Relaxed structures: Sb2S3

In a sheet of Sb2S3, a fraction x of the S atoms was replaced by Se. Every composition used one cell of 10 atoms with 6 of these sites, and the atoms and the in-plane lattice relaxed.

A sheet of Sb4SeS5, relaxed in PBEsol (GPAW):
10
Lattice="7.2056 -0.0144 0 -0.9927 3.6641 0 0 0 19.7291" pbc="T T F"
Se 2.488 0.674 6.635
S 6.136 1.662 6.602
Sb 0.323 0.087 7.992
Sb 3.239 2.844 8.175
S 1.436 2.356 9.795
S 4.802 1.301 9.966
Sb 3.016 0.817 11.597
Sb 5.862 3.555 11.762
S 3.743 2.981 12.96
S 0.02 1.972 13.163

A sheet of Sb4Se3S3, relaxed in PBEsol (GPAW):
10
Lattice="7.2567 -0.0288 0 -1.0069 3.7168 0 0 0 19.8312" pbc="T T F"
Se 2.458 0.666 6.616
S 6.183 1.675 6.659
Sb 0.332 0.09 8.026
Sb 3.217 2.866 8.121
S 1.457 2.39 9.805
Se 4.934 1.337 9.941
Sb 3.017 0.817 11.62
Sb 5.883 3.588 11.913
S 3.705 2.998 13.007
Se 0.064 2.012 13.448

A sheet of Sb4Se5S, relaxed in PBEsol (GPAW):
10
Lattice="7.2952 -0.0476 0 -1.0217 3.7712 0 0 0 19.9589" pbc="T T F"
Se 6.195 1.678 6.474
Se 2.609 0.707 6.751
Sb 0.359 0.097 7.988
Sb 3.298 2.918 8.299
Se 1.331 2.385 9.925
S 4.823 1.307 10.118
Sb 3.019 0.818 11.759
Sb 5.889 3.619 11.86
Se 3.758 3.042 13.258
Se 0.084 2.047 13.363

A sheet of Sb2Se3, unstable to distortion according to a learned potential, relaxed in PBEsol (GPAW):
10
Lattice="7.3417 -0.0445 0 -1.0265 3.789 0 0 0 20.0099" pbc="T T F"
Se 6.198 1.679 6.526
Se 2.536 0.687 6.711
Sb 0.341 0.092 8.022
Sb 3.259 2.916 8.224
Se 1.356 2.401 9.942
Se 4.959 1.344 10.067
Sb 3.057 0.828 11.786
Sb 5.974 3.652 11.988
Se 3.779 3.057 13.299
Se 0.118 2.065 13.484
